Relaxed structures: LiAg3I4

One point defect at a time was put into LiAg3I4: Ag vacancy (site 2 of 2); Li interstitial. The perfect cell has 32 atoms. Its lattice was held, and the atoms relaxed.

A neutral Ag vacancy (site 2 of 2) in LiAg3I4 (I-42m), 32-atom cell, relaxed in r2SCAN:
{"group": "I-4", "cell": {"a": 9.242, "c": 26.111}, "sites": [["Ag", "2a", 0, 0, 0], ["Ag", "2b", 0, 0, 0.5], ["Ag", "2d", 0, 0.5, 0.75], ["Ag", "4e", 0, 0, 0.2443], ["Ag", "4f", 0, 0.5, 0.0002], ["Ag", "8g", 0.2416, 0.751, 0.1283], ["I", "8g", 0.0026, 0.7499, 0.9361], ["I", "8g", 0.0027, 0.7502, 0.4361], ["I", "8g", 0.0035, 0.2476, 0.687], ["I", "8g", 0.0052, 0.26, 0.1896], ["Li", "8g", 0.2433, 0.2494, 0.1274]]}

A neutral Ag vacancy (site 2 of 2) in LiAg3I4 (I-42m), 32-atom cell, relaxed in PBEsol:
{"group": "I-4", "cell": {"a": 9.08, "c": 25.674}, "sites": [["Ag", "2a", 0, 0, 0], ["Ag", "2b", 0, 0, 0.5], ["Ag", "2d", 0, 0.5, 0.75], ["Ag", "4e", 0, 0, 0.2449], ["Ag", "4f", 0, 0.5, 0.0002], ["Ag", "8g", 0.2422, 0.7501, 0.128], ["I", "8g", 0, 0.25, 0.9365], ["I", "8g", 0.0018, 0.7502, 0.4364], ["I", "8g", 0.0022, 0.2477, 0.6873], ["I", "8g", 0.0022, 0.2617, 0.1907], ["Li", "8g", 0.2415, 0.2481, 0.1276]]}

A neutral Li interstitial in LiAg3I4 (I-42m), 32-atom cell, relaxed in r2SCAN:
33
Lattice="6.5354 -6.5354 0 -6.5354 -6.5354 0 0 -6.5354 -13.0556" pbc="T T T"
Ag 3.268 -9.803 -13.034
Li 0 -6.535 -12.958
Ag -3.268 -9.803 -12.878
I 1.557 -14.628 -11.452
I -1.557 -11.514 -11.452
I 4.938 -11.474 -11.456
I 1.597 -8.132 -11.456
Ag 0.011 -16.346 -9.794
Ag -3.275 -13.06 -9.794
Ag 3.275 -13.082 -9.794
Ag -0.011 -9.795 -9.794
I -1.674 -14.744 -8.15
I 1.674 -11.397 -8.15
I -4.855 -11.391 -8.131
I -1.68 -8.215 -8.131
Ag 0 -13.071 -6.589
Li -3.268 -9.803 -6.559
Li 3.268 -9.803 -6.646
Ag 0 -6.535 -6.589
I -1.667 -11.404 -4.983
I -4.868 -8.202 -4.983
I 1.712 -8.247 -4.908
I -1.712 -4.824 -4.908
Ag -0.082 -9.814 -3.272
Ag -3.279 -6.617 -3.272
Ag 3.279 -6.453 -3.272
Ag 0.082 -3.257 -3.272
Li 3.268 -9.803 -3.114
I 1.609 -11.462 -1.585
I -1.6 -8.135 -1.586
I 4.927 -8.144 -1.585
I 1.6 -4.935 -1.586
Li 0 -6.535 -0.026

A neutral Li interstitial in LiAg3I4 (I-42m), 32-atom cell, relaxed in PBEsol:
33
Lattice="6.4206 -6.4206 0 -6.4206 -6.4206 0 0 -6.4206 -12.8368" pbc="T T T"
Ag -3.21 -9.631 -12.76
Li 0 -6.421 -12.641
I 1.554 -14.395 -11.279
I -1.554 -11.287 -11.279
I 4.811 -11.231 -11.229
I 1.61 -8.031 -11.229
Ag 0.015 -16.036 -9.632
Ag 3.194 -12.856 -9.632
Ag -3.194 -12.827 -9.632
Ag -0.015 -9.647 -9.632
I -1.615 -14.456 -8.008
I -4.768 -11.188 -8.02
I 1.615 -11.227 -8.008
I -1.653 -8.074 -8.02
Li 3.21 -9.631 -6.544
Ag 0 -6.421 -6.524
Ag 0 -12.841 -6.417
Li -3.21 -9.631 -6.423
I 1.653 -8.074 -4.857
I -1.653 -4.768 -4.857
I -1.631 -11.211 -4.85
I -4.79 -8.051 -4.85
Ag -0.018 -9.636 -3.214
Ag -3.216 -6.438 -3.214
Ag 3.216 -6.403 -3.214
Ag 0.018 -3.205 -3.214
Li 3.21 -9.631 -3.045
I -1.578 -7.998 -1.595
I 1.578 -4.843 -1.595
I 1.551 -11.29 -1.536
I 4.87 -7.972 -1.536
Ag -3.21 -9.631 -0.028
Li 0 -6.421 -0.037
